Relaxed structures: Ti4CN3

A uniaxial stress strained Ti4CN3 along [010]. Positive strain is tensile. The atoms and the rest of the lattice relaxed, so that the only stress is the imposed one.

Ti4CN3 (Cmmm), -1.6% uniaxial strain along [010], relaxed in r2SCAN (VASP):
{"group": "Cmmm", "cell": {"a": 6.05, "b": 8.394, "c": 3.02}, "sites": [["C", "2a", 0, 0, 0], ["N", "2b", 0, 0.5, 0], ["N", "4f", 0.25, 0.25, 0.5], ["Ti", "4h", 0.2466, 0, 0.5], ["Ti", "4i", 0, 0.2485, 0]]}

Ti4CN3 (Cmmm), -1.6% uniaxial strain along [010], relaxed in PBEsol (VASP):
{"group": "Cmmm", "cell": {"a": 5.999, "b": 8.327, "c": 2.996}, "sites": [["C", "2a", 0, 0, 0], ["N", "2b", 0, 0.5, 0], ["N", "4f", 0.25, 0.25, 0.5], ["Ti", "4h", 0.2475, 0, 0.5], ["Ti", "4i", 0, 0.249, 0]]}

Ti4CN3 (Cmmm), -0.8% uniaxial strain along [010], relaxed in r2SCAN (VASP):
{"group": "Cmmm", "cell": {"a": 6.038, "b": 8.463, "c": 3.015}, "sites": [["C", "2a", 0, 0, 0], ["N", "2b", 0, 0.5, 0], ["N", "4f", 0.25, 0.25, 0.5], ["Ti", "4h", 0.2472, 0, 0.5], ["Ti", "4i", 0, 0.2478, 0]]}

Ti4CN3 (Cmmm), -0.8% uniaxial strain along [010], relaxed in PBEsol (VASP):
{"group": "Cmmm", "cell": {"a": 5.988, "b": 8.394, "c": 2.992}, "sites": [["C", "2a", 0, 0, 0], ["N", "2b", 0, 0.5, 0], ["N", "4f", 0.25, 0.25, 0.5], ["Ti", "4h", 0.2481, 0, 0.5], ["Ti", "4i", 0, 0.2484, 0]]}

Ti4CN3 (Cmmm), +0.8% uniaxial strain along [010], relaxed in r2SCAN (VASP):
{"group": "Cmmm", "cell": {"a": 6.019, "b": 8.599, "c": 3.006}, "sites": [["C", "2a", 0, 0, 0], ["N", "2b", 0, 0.5, 0], ["N", "4f", 0.25, 0.25, 0.5], ["Ti", "4h", 0.2482, 0, 0.5], ["Ti", "4i", 0, 0.2465, 0]]}

Ti4CN3 (Cmmm), +0.8% uniaxial strain along [010], relaxed in PBEsol (VASP):
{"group": "Cmmm", "cell": {"a": 5.97, "b": 8.53, "c": 2.984}, "sites": [["C", "2a", 0, 0, 0], ["N", "2b", 0, 0.5, 0], ["N", "4f", 0.25, 0.25, 0.5], ["Ti", "4h", 0.2489, 0, 0.5], ["Ti", "4i", 0, 0.2472, 0]]}

Ti4CN3 (Cmmm), +1.6% uniaxial strain along [010], relaxed in r2SCAN (VASP):
{"group": "Cmmm", "cell": {"a": 6.011, "b": 8.667, "c": 3.002}, "sites": [["C", "2a", 0, 0, 0], ["N", "2b", 0, 0.5, 0], ["N", "4f", 0.25, 0.25, 0.5], ["Ti", "4h", 0.2486, 0, 0.5], ["Ti", "4i", 0, 0.2458, 0]]}

Ti4CN3 (Cmmm), +1.6% uniaxial strain along [010], relaxed in PBEsol (VASP):
{"group": "Cmmm", "cell": {"a": 5.963, "b": 8.597, "c": 2.98}, "sites": [["C", "2a", 0, 0, 0], ["N", "2b", 0, 0.5, 0], ["N", "4f", 0.25, 0.25, 0.5], ["Ti", "4h", 0.2493, 0, 0.5], ["Ti", "4i", 0, 0.2466, 0]]}

Ti4CN3 (Cmmm), +1.6% uniaxial strain along [010], other dimensions held, relaxed in r2SCAN (VASP):
{"group": "Cmmm", "cell": {"a": 6.028, "b": 8.667, "c": 3.011}, "sites": [["C", "2a", 0, 0, 0], ["N", "2b", 0, 0.5, 0], ["N", "4f", 0.25, 0.25, 0.5], ["Ti", "4h", 0.2484, 0, 0.5], ["Ti", "4i", 0, 0.2459, 0]]}

Ti4CN3 (Cmmm), +1.6% uniaxial strain along [010], other dimensions held, relaxed in PBEsol (VASP):
{"group": "Cmmm", "cell": {"a": 5.979, "b": 8.597, "c": 2.988}, "sites": [["C", "2a", 0, 0, 0], ["N", "2b", 0, 0.5, 0], ["N", "4f", 0.25, 0.25, 0.5], ["Ti", "4h", 0.2491, 0, 0.5], ["Ti", "4i", 0, 0.2467, 0]]}
